Relaxed structures: Zn2SSe

Biaxial strain was applied to Zn2SSe in the (0001) plane. Positive strain is tensile. The atoms and the rest of the lattice relaxed, so that the only stress is the imposed one.

Zn2SSe (P3m1), relaxed in LDA (VASP):
{"group": "P3m1", "cell": {"a": 3.839, "c": 6.317}, "sites": [["S", "1a", 0, 0, 0.6239], ["Se", "1b", "1/3", "2/3", 0.1277], ["Zn", "1a", 0, 0, 0.9876], ["Zn", "1b", "1/3", "2/3", 0.5108]]}

Zn2SSe (P3m1), relaxed in RPBE (GPAW):
{"group": "P3m1", "cell": {"a": 3.998, "c": 6.558}, "sites": [["S", "1a", 0, 0, 0.6242], ["Se", "1b", "1/3", "2/3", 0.1266], ["Zn", "1a", 0, 0, 0.9886], ["Zn", "1b", "1/3", "2/3", 0.5105]]}

Zn2SSe (P3m1), -1.5% biaxial strain in the (0001) plane, relaxed in LDA (VASP):
{"group": "P3m1", "cell": {"a": 3.781, "c": 6.377}, "sites": [["S", "1a", 0, 0, 0.6261], ["Se", "1b", "1/3", "2/3", 0.1303], ["Zn", "1a", 0, 0, 0.985], ["Zn", "1b", "1/3", "2/3", 0.5086]]}

Zn2SSe (P3m1), -1.5% biaxial strain in the (0001) plane, relaxed in RPBE (GPAW):
{"group": "P3m1", "cell": {"a": 3.938, "c": 6.612}, "sites": [["S", "1a", 0, 0, 0.6258], ["Se", "1b", "1/3", "2/3", 0.1287], ["Zn", "1a", 0, 0, 0.9866], ["Zn", "1b", "1/3", "2/3", 0.5089]]}

Zn2SSe (P3m1), -0.75% biaxial strain in the (0001) plane, relaxed in LDA (VASP):
{"group": "P3m1", "cell": {"a": 3.81, "c": 6.347}, "sites": [["S", "1a", 0, 0, 0.625], ["Se", "1b", "1/3", "2/3", 0.129], ["Zn", "1a", 0, 0, 0.9863], ["Zn", "1b", "1/3", "2/3", 0.5097]]}

Zn2SSe (P3m1), -0.75% biaxial strain in the (0001) plane, relaxed in RPBE (GPAW):
{"group": "P3m1", "cell": {"a": 3.968, "c": 6.584}, "sites": [["S", "1a", 0, 0, 0.625], ["Se", "1b", "1/3", "2/3", 0.1277], ["Zn", "1a", 0, 0, 0.9876], ["Zn", "1b", "1/3", "2/3", 0.5097]]}

Zn2SSe (P3m1), +0.75% biaxial strain in the (0001) plane, relaxed in LDA (VASP):
{"group": "P3m1", "cell": {"a": 3.868, "c": 6.287}, "sites": [["S", "1a", 0, 0, 0.6229], ["Se", "1b", "1/3", "2/3", 0.1265], ["Zn", "1a", 0, 0, 0.9888], ["Zn", "1b", "1/3", "2/3", 0.5119]]}

Zn2SSe (P3m1), +0.75% biaxial strain in the (0001) plane, relaxed in RPBE (GPAW):
{"group": "P3m1", "cell": {"a": 4.028, "c": 6.532}, "sites": [["S", "1a", 0, 0, 0.6234], ["Se", "1b", "1/3", "2/3", 0.1257], ["Zn", "1a", 0, 0, 0.9896], ["Zn", "1b", "1/3", "2/3", 0.5113]]}

Zn2SSe (P3m1), +1.5% biaxial strain in the (0001) plane, relaxed in LDA (VASP):
{"group": "P3m1", "cell": {"a": 3.897, "c": 6.258}, "sites": [["S", "1a", 0, 0, 0.6219], ["Se", "1b", "1/3", "2/3", 0.1253], ["Zn", "1a", 0, 0, 0.99], ["Zn", "1b", "1/3", "2/3", 0.5128]]}

Zn2SSe (P3m1), +1.5% biaxial strain in the (0001) plane, relaxed in RPBE (GPAW):
{"group": "P3m1", "cell": {"a": 4.058, "c": 6.507}, "sites": [["S", "1a", 0, 0, 0.6227], ["Se", "1b", "1/3", "2/3", 0.1247], ["Zn", "1a", 0, 0, 0.9905], ["Zn", "1b", "1/3", "2/3", 0.512]]}

Zn2SSe (P3m1), +1.5% biaxial strain in the (0001) plane, other dimensions held, relaxed in LDA (VASP):
{"group": "P3m1", "cell": {"a": 3.897, "c": 6.317}, "sites": [["S", "1a", 0, 0, 0.6229], ["Se", "1b", "1/3", "2/3", 0.126], ["Zn", "1a", 0, 0, 0.9892], ["Zn", "1b", "1/3", "2/3", 0.5119]]}

Zn2SSe (P3m1), +1.5% biaxial strain in the (0001) plane, other dimensions held, relaxed in RPBE (GPAW):
{"group": "P3m1", "cell": {"a": 4.058, "c": 6.558}, "sites": [["S", "1a", 0, 0, 0.6234], ["Se", "1b", "1/3", "2/3", 0.1252], ["Zn", "1a", 0, 0, 0.99], ["Zn", "1b", "1/3", "2/3", 0.5114]]}
